Relaxed structures: Pt5S3Se7

In Pt5S3Se7, one Se atom in 21 (site 6 of 7) was replaced by As or Bi. All runs used one cell of 45 atoms, in which the atoms and the lattice relaxed.

As substituting for Se (site 6 of 7) in Pt5S3Se7 (P3m1), 1 in 21, relaxed in rev-vdW-DF2 (VASP):
{"group": "P31m", "cell": {"a": 6.454, "c": 24.616}, "sites": [["As", "1a", 0, 0, 0.4571], ["Pt", "3c", 0, 0.6663, 0.1977], ["Pt", "3c", 0, 0.6665, 0.607], ["Pt", "3c", 0, 0.6666, 0.9895], ["Pt", "3c", 0, 0.6667, 0.803], ["Pt", "3c", 0, 0.6676, 0.4051], ["S", "1a", 0, 0, 0.655], ["S", "1a", 0, 0, 0.8506], ["S", "2b", "1/3", "2/3", 0.6546], ["S", "2b", "1/3", "2/3", 0.8506], ["S", "3c", 0, 0.3332, 0.9418], ["Se", "1a", 0, 0, 0.0422], ["Se", "1a", 0, 0, 0.2515], ["Se", "2b", "1/3", "2/3", 0.0422], ["Se", "2b", "1/3", "2/3", 0.2516], ["Se", "2b", "1/3", "2/3", 0.4581], ["Se", "3c", 0, 0.3245, 0.3507], ["Se", "3c", 0, 0.3308, 0.554], ["Se", "3c", 0, 0.3321, 0.144], ["Se", "3c", 0, 0.3332, 0.7503]]}

Bi substituting for Se (site 6 of 7) in Pt5S3Se7 (P3m1), 1 in 21, relaxed in rev-vdW-DF2 (VASP) (doubtful):
{"group": "P31m", "cell": {"a": 6.469, "c": 24.863}, "sites": [["Bi", "1a", 0, 0, 0.4622], ["Pt", "3c", 0, 0.6604, 0.3969], ["Pt", "3c", 0, 0.6658, 0.1951], ["Pt", "3c", 0, 0.6665, 0.9899], ["Pt", "3c", 0, 0.6667, 0.8058], ["Pt", "3c", 0, 0.6677, 0.6127], ["S", "1a", 0, 0, 0.6607], ["S", "1a", 0, 0, 0.8528], ["S", "2b", "1/3", "2/3", 0.6595], ["S", "2b", "1/3", "2/3", 0.8527], ["S", "3c", 0, 0.3332, 0.9428], ["Se", "1a", 0, 0, 0.042], ["Se", "1a", 0, 0, 0.2485], ["Se", "2b", "1/3", "2/3", 0.0419], ["Se", "2b", "1/3", "2/3", 0.2481], ["Se", "2b", "1/3", "2/3", 0.4505], ["Se", "3c", 0, 0.3186, 0.3435], ["Se", "3c", 0, 0.3317, 0.1421], ["Se", "3c", 0, 0.3332, 0.7538], ["Se", "3c", 0, 0.3336, 0.5602]]}
